Orthorhombic EuZrF6 from first principles

The starting structure is Materials Project mp-1212698.

VASP relaxed the atoms and the lattice in PBE+U, with PBE PAW potentials (F, Zr_sv, Eu), a 520 eV cutoff, Gaussian smearing of 0.05 eV, U = 6 eV on Eu f and 4×4×4 k-points along the computed cell's own vectors. The spins are collinear and spin–orbit coupling is left out, so no moment has an orbital part. An atom's moment is the part within a sphere round it, so the atoms' moments needn't add up to the cell's. In a test, a search of spin orders like the one below ended with antiparallel spins for three in four known antiferromagnets, and with parallel ones for seven in eight ferromagnets.

Computing times, on virtual CPUs of a shared server
Method | k-points | Work | Runs | Total CPU time
PBE+U (VASP) | 4×4×4 | 1 cell of 16 atoms, relaxed | 3 | 62 min
A total includes any relaxation, mostly from another method's geometry, and further runs for band edges, spin states, other properties or references, whose cells and meshes can differ.

The PBE+U formation energy is against the pure elements, each relaxed by the same method. It includes the fitted corrections of Wang et al. (2021) that the Materials Project uses: −0.462 eV for each F. In a test on known compounds, such values lay typically 0.05 eV per atom from measured enthalpies, and over 0.18 in one case of ten. It doesn't show whether the crystal is stable against other compounds.

The crystal is orthorhombic, Cmme (No. 67), with a = 7.674 Å, b = 11.045 Å, c = 5.430 Å. These and the sites are of the conventional cell, and the computed one has 16 atoms.

Element | Site | Position | Spin moment in PBE+U (μB)
F | 16o | 0.1894, 0.1268, 0.2600 | 0.00
F | 8m | 0, 0.5774, 0.1513 | 0.00
Zr | 4a | 1/4, 0, 0 | 0.00
Eu | 4g | 0, 1/4, 0.5423 | 6.74

Net spin moment of the 16-atom cell: PBE+U gives 14.00 μB
Formation energy: PBE+U gives −4.155 eV/atom
Volume: PBE+U gives 14.38 Å³ per atom

In PBE+U the state given has parallel spins, and a gap at the computed k-points. Its spins started with sizes of 7 μB on Eu. The crystal was first relaxed from a start with parallel spins, and one other pattern of signs was then tried at that geometry. The first state is the one given. The other had antiparallel spins that cancel, and lay within 1 meV per atom of Eu of it, above or below. So small a difference leaves the true order open. The relaxation kept the symmetry of the atoms and their starting spins. Any distortions of under 0.02 Å were then averaged out.